Relaxed structures: PdAu6In

In PdAu6In, a fraction x of the In atoms was replaced by Al. Every composition used one cell of 16 atoms with 2 of these sites, and the atoms and the lattice relaxed.

PdAu6In (Fmmm), relaxed in PBEsol:
{"group": "Fmmm", "cell": {"a": 5.7, "b": 5.709, "c": 16.766}, "sites": [["Au", "8i", 0, 0, 0.2464], ["Au", "16j", 0.25, 0.25, 0.1243], ["In", "4b", 0, 0, 0.5], ["Pd", "4a", 0, 0, 0]]}

Pd2Au12AlIn (Cmmm), relaxed in HSE06:
{"group": "Cmmm", "cell": {"a": 5.749, "b": 16.758, "c": 5.706}, "sites": [["Al", "2b", 0, 0.5, 0], ["Au", "4i", 0, 0.2443, 0], ["Au", "4j", 0, 0.253, 0.5], ["Au", "16r", 0.2455, 0.3787, 0.2468], ["In", "2d", 0, 0, 0.5], ["Pd", "2a", 0, 0, 0], ["Pd", "2c", 0, 0.5, 0.5]]}

PdAu6Al (Fmmm), relaxed in PBEsol:
{"group": "Fmmm", "cell": {"a": 5.614, "b": 5.631, "c": 16.549}, "sites": [["Al", "4b", 0, 0, 0.5], ["Au", "8i", 0, 0, 0.2448], ["Au", "16j", 0.25, 0.25, 0.1185], ["Pd", "4a", 0, 0, 0]]}

PdAu6Al (Fmmm), relaxed in HSE06:
{"group": "Fmmm", "cell": {"a": 5.66, "b": 5.673, "c": 16.729}, "sites": [["Al", "4b", 0, 0, 0.5], ["Au", "8i", 0, 0, 0.2444], ["Au", "16j", 0.25, 0.25, 0.1182], ["Pd", "4a", 0, 0, 0]]}
